V6AlZn (Amm2)

This crystal was modelled from V6AlSn (Amm2) by replacing Sn by Zn.

How was it computed?
The geometry is from r2SCAN (our DFT code, 500 eV cutoff) under symmetry constraints. Values from PBEsol (our DFT code) follow a separate relaxation.

Computing times, on virtual CPUs of a shared AMD EPYC server
Method | k-points | One run
r2SCAN (our DFT code) | 8×7×7 | 74 s on 1 CPU
PBEsol (our DFT code) | 8×7×7 | 52 s on 1 CPU
r2SCAN+rVV10 (VASP) | 8×7×7 | not given
HSE06 (our DFT code) | 7×6×6 | 65 s on 4 CPUs
HISS (our DFT code) | 7×6×6 | 79 s on 4 CPUs
One run is the wall time to compute the 8-atom cell from scratch, at fixed geometry with those k-points, plus any analysis of its bands, orbitals and charges, which differs between methods.

The resistivity is only the part that phonons cause in a perfect, ordered crystal, by the Boltzmann equation with harmonic phonons and no thermal expansion. In tests, half of 74 compounds measured 1.1 to 2 times r2SCAN's value, or 1.2 to 2.1 times PBEsol's, in part from their defects. A quarter measured more, carbides often several times as much, and a few about a third less than was computed. With a mean free path under about 3 nm a real metal's resistivity begins to saturate. That is left out, and may be why PBEsol puts titanium's and vanadium's about 25% high. Vanadium's is 60% high in r2SCAN, which makes its coupling too strong. The mean over directions is the inverse of the mean conductivity, and is near a polycrystal's value.

Where are the atoms?
{"space_group": "Amm2 (No. 38)", "abc_angstrom": [4.303, 5.715, 8.78], "angles": [90, 90, 90], "sites": [["Al", "2a", 0, 0, 0.526], ["V", "2a", 0, 0, 0.9999], ["V", "2b", 0.5, 0, 0.7358], ["V", "4d", 0, 0.2451, 0.266], ["V", "4e", 0.5, 0.2469, 0.4743], ["Zn", "2b", 0.5, 0, 0.2149]]}

What does the calculation predict?
Property | Method and value
Formation energy (eV/atom) | r2SCAN gives −0.096, PBEsol gives −0.061
Volume per atom (Å³) | r2SCAN gives 13.49, PBEsol gives 13.24
Resistivity from phonons at 300 K (mean over directions), in μΩ cm | r2SCAN gives 101, PBEsol gives 84
Bulk modulus (GPa) | PBEsol gives 175

It has no band gap in r2SCAN, and the states at the Fermi level are mainly V d. It has none in HSE06 or HISS either.

What is known of its stability?
At 0 K, r2SCAN finds no imaginary vibration in a supercell of 96 atoms.